Relaxed structures: GaAs

In GaAs, every As atom was replaced by N, P or Sb. Each began in the structure of GaAs, and the atoms and the lattice relaxed within its symmetry.

GaP (F-43m), held on the lattice of GaAs, relaxed in PBE (VASP):
{"group": "F-43m", "cell": {"a": 5.75}, "sites": [["Ga", "4a", 0, 0, 0], ["P", "4c", 0.25, 0.25, 0.25]]}
